Relaxed structures: YSc4AlN6

In YSc4AlN6, one Sc atom in 8 (site 2 of 2) was replaced by Mg, Ti or Sn. All runs used one cell of 24 atoms, in which the atoms and the lattice relaxed.

YSc4AlN6 (Pmmm), relaxed in N12 (VASP):
{"group": "Pmmm", "cell": {"a": 3.139, "b": 4.502, "c": 9.447}, "sites": [["Al", "1h", 0.5, 0.5, 0.5], ["N", "1d", 0.5, 0, 0.5], ["N", "1e", 0, 0.5, 0], ["N", "2r", 0, 0.5, 0.348], ["N", "2s", 0.5, 0, 0.181], ["Sc", "2q", 0, 0, 0.3426], ["Sc", "2t", 0.5, 0.5, 0.1787], ["Y", "1a", 0, 0, 0]]}

Mg substituting for Sc (site 2 of 2) in YSc4AlN6 (Pmmm), 1 in 8, relaxed in r2SCAN (VASP):
24
Lattice="-3.1673 4.5558 0 -3.1673 -4.5558 0 3.1673 0 9.5317" pbc="T T T"
Y -3.167 0 0.012
Y 0 0 0.039
Sc -1.584 -2.278 1.75
N -4.737 0 1.708
N -1.598 0 1.708
Sc -1.584 2.278 1.75
N -3.167 -2.256 3.333
Sc -3.167 0 3.27
Mg 0 0 3.257
N -3.167 2.256 3.333
Al -1.584 -2.278 4.748
Al -1.584 2.278 4.748
N -4.744 0 4.769
N -1.59 0 4.769
N 0 -2.275 6.204
Sc 0 0 6.212
N 0 2.275 6.204
Sc -3.167 0 6.257
Sc -1.584 -2.278 7.835
N -1.586 0 7.807
N 1.586 0 7.807
Sc -1.584 2.278 7.835
N 0 -2.281 9.513
N 0 2.281 9.513

Mg substituting for Sc (site 2 of 2) in YSc4AlN6 (Pmmm), 1 in 8, relaxed in PBEsol (VASP):
24
Lattice="-3.1516 4.5242 0 -3.1516 -4.5242 0 3.1516 0 9.4691" pbc="T T T"
Y -3.152 0 0.011
Y 0 0 0.036
Sc -1.576 -2.262 1.734
N -4.709 0 1.691
N -1.594 0 1.691
Sc -1.576 2.262 1.734
Sc -3.152 0 3.245
Mg 0 0 3.23
N -3.152 -2.237 3.299
N -3.152 2.237 3.299
Al -1.576 -2.262 4.721
N -4.717 0 4.741
N -1.586 0 4.741
Al -1.576 2.262 4.721
N 0 -2.259 6.175
Sc -3.152 0 6.222
Sc 0 0 6.178
N 0 2.259 6.175
Sc -1.576 -2.262 7.786
N -1.578 0 7.757
N 1.578 0 7.757
Sc -1.576 2.262 7.786
N 0 -2.266 9.449
N 0 2.266 9.449

Mg substituting for Sc (site 2 of 2) in YSc4AlN6 (Pmmm), 1 in 8, relaxed in N12 (VASP):
24
Lattice="-3.1333 4.4976 0 -3.1333 -4.4976 0 3.1333 0 9.4158" pbc="T T T"
Y -3.133 0 0.012
Y 0 0 0.037
Sc -1.567 -2.249 1.731
N -4.683 0 1.689
N -1.583 0 1.689
Sc -1.567 2.249 1.731
Sc -3.133 0 3.23
Mg 0 0 3.215
N -3.133 -2.227 3.281
N -3.133 2.227 3.281
Al -1.567 -2.249 4.695
N -4.692 0 4.712
N -1.575 0 4.712
Al -1.567 2.249 4.695
N 0 -2.246 6.137
Sc 0 0 6.14
N 0 2.246 6.137
Sc -3.133 0 6.184
Sc -1.567 -2.249 7.739
N -1.569 0 7.709
N 1.569 0 7.709
Sc -1.567 2.249 7.739
N 0 -2.253 9.393
N 0 2.253 9.393

Ti substituting for Sc (site 2 of 2) in YSc4AlN6 (Pmmm), 1 in 8, relaxed in r2SCAN (VASP):
24
Lattice="-3.1423 4.5442 0 -3.1423 -4.5442 0 3.1423 0 9.51" pbc="T T T"
N -3.142 -2.268 0.015
Y -3.142 0 0.009
Y 0 0 0.002
N -3.142 2.268 0.015
Sc -1.571 -2.272 1.695
Sc -1.571 2.272 1.695
N -4.761 0 1.779
N -1.524 0 1.779
Ti 0 0 3.243
N -3.142 -2.334 3.337
Sc -3.142 0 3.256
N -3.142 2.334 3.337
N -1.526 0 4.696
N 1.526 0 4.696
Al -1.571 -2.272 4.758
Al -1.571 2.272 4.758
N 0 -2.281 6.166
Sc -3.142 0 6.248
Sc 0 0 6.242
N 0 2.281 6.166
Sc -1.571 -2.272 7.823
N -1.572 0 7.782
N 1.572 0 7.782
Sc -1.571 2.272 7.823

Ti substituting for Sc (site 2 of 2) in YSc4AlN6 (Pmmm), 1 in 8, relaxed in PBEsol (VASP):
24
Lattice="-3.1238 4.5115 0 -3.1238 -4.5115 0 3.1238 0 9.4421" pbc="T T T"
N -3.124 -2.252 0.016
Y -3.124 0 0.009
Y 0 0 0.001
N -3.124 2.252 0.016
Sc -1.562 -2.256 1.68
Sc -1.562 2.256 1.68
N -4.733 0 1.765
N -1.514 0 1.765
Sc -3.124 0 3.23
Ti 0 0 3.214
N -3.124 -2.317 3.303
N -3.124 2.317 3.303
Al -1.562 -2.256 4.725
N -1.518 0 4.663
N 1.518 0 4.663
Al -1.562 2.256 4.725
N 0 -2.263 6.132
N 0 2.263 6.132
Sc -3.124 0 6.206
Sc 0 0 6.2
N -1.562 0 7.727
N 1.562 0 7.727
Sc -1.562 -2.256 7.769
Sc -1.562 2.256 7.769

Ti substituting for Sc (site 2 of 2) in YSc4AlN6 (Pmmm), 1 in 8, relaxed in N12 (VASP):
24
Lattice="-3.1067 4.4873 0 -3.1067 -4.4873 0 3.1067 0 9.3903" pbc="T T T"
N -3.107 -2.24 0.016
Y -3.107 0 0.008
Y 0 0 0.001
N -3.107 2.24 0.016
Sc -1.553 -2.244 1.675
Sc -1.553 2.244 1.675
N -4.706 0 1.758
N -1.508 0 1.758
Sc -3.107 0 3.215
Ti 0 0 3.198
N -3.107 -2.302 3.288
N -3.107 2.302 3.288
N -1.511 0 4.639
N 1.511 0 4.639
Al -1.553 -2.244 4.699
Al -1.553 2.244 4.699
N 0 -2.251 6.097
N 0 2.251 6.097
Sc -3.107 0 6.171
Sc 0 0 6.163
Sc -1.553 -2.244 7.722
N -1.554 0 7.679
N 1.554 0 7.679
Sc -1.553 2.244 7.722

Sn substituting for Sc (site 2 of 2) in YSc4AlN6 (Pmmm), 1 in 8, relaxed in r2SCAN (VASP):
24
Lattice="-3.1694 4.5662 0 -3.1694 -4.5662 0 3.1694 0 9.5865" pbc="T T T"
N -3.169 -2.283 0.029
N -3.169 2.283 0.029
Sc -1.585 -2.283 1.658
N -4.753 0 1.738
N -1.585 0 1.738
Sc -1.585 2.283 1.658
Sc -3.169 0 3.278
Sn 0 0 3.267
N -3.169 -2.303 3.379
N -3.169 2.303 3.379
Al -1.585 -2.283 4.827
N -1.575 0 4.774
N 1.575 0 4.774
Al -1.585 2.283 4.827
N 0 -2.285 6.226
N 0 2.285 6.226
Sc -3.169 0 6.314
Sc 0 0 6.325
N -1.585 0 7.845
N 1.585 0 7.845
Sc -1.585 -2.283 7.887
Sc -1.585 2.283 7.887
Y -3.169 0 9.552
Y 0 0 9.576

Sn substituting for Sc (site 2 of 2) in YSc4AlN6 (Pmmm), 1 in 8, relaxed in PBEsol (VASP):
24
Lattice="-3.1538 4.5357 0 -3.1538 -4.5357 0 3.1538 0 9.5245" pbc="T T T"
N -3.154 -2.269 0.03
N -3.154 2.269 0.03
Sc -1.577 -2.268 1.641
Sc -1.577 2.268 1.641
N -4.723 0 1.716
N -1.585 0 1.716
Sn 0 0 3.24
Sc -3.154 0 3.251
N -3.154 -2.279 3.35
N -3.154 2.279 3.35
N -1.573 0 4.749
N 1.573 0 4.749
Al -1.577 -2.268 4.799
Al -1.577 2.268 4.799
N 0 -2.269 6.202
N 0 2.269 6.202
Sc -3.154 0 6.276
Sc 0 0 6.289
Sc -1.577 -2.268 7.838
N -1.577 0 7.794
N 1.577 0 7.794
Sc -1.577 2.268 7.838
Y -3.154 0 9.489
Y 0 0 9.513

Sn substituting for Sc (site 2 of 2) in YSc4AlN6 (Pmmm), 1 in 8, relaxed in N12 (VASP):
24
Lattice="-3.1362 4.5096 0 -3.1362 -4.5096 0 3.1362 0 9.471" pbc="T T T"
N -3.136 -2.256 0.032
N -3.136 2.256 0.032
Sc -1.568 -2.255 1.636
Sc -1.568 2.255 1.636
N -4.695 0 1.711
N -1.577 0 1.711
Sc -3.136 0 3.236
Sn 0 0 3.225
N -3.136 -2.264 3.334
N -3.136 2.264 3.334
N -4.708 0 4.723
N -1.565 0 4.723
Al -1.568 -2.255 4.77
Al -1.568 2.255 4.77
N 0 -2.256 6.163
Sc -3.136 0 6.24
Sc 0 0 6.25
N 0 2.256 6.163
N -1.568 0 7.746
N 1.568 0 7.746
Sc -1.568 -2.255 7.788
Sc -1.568 2.255 7.788
Y -3.136 0 9.438
Y 0 0 9.458
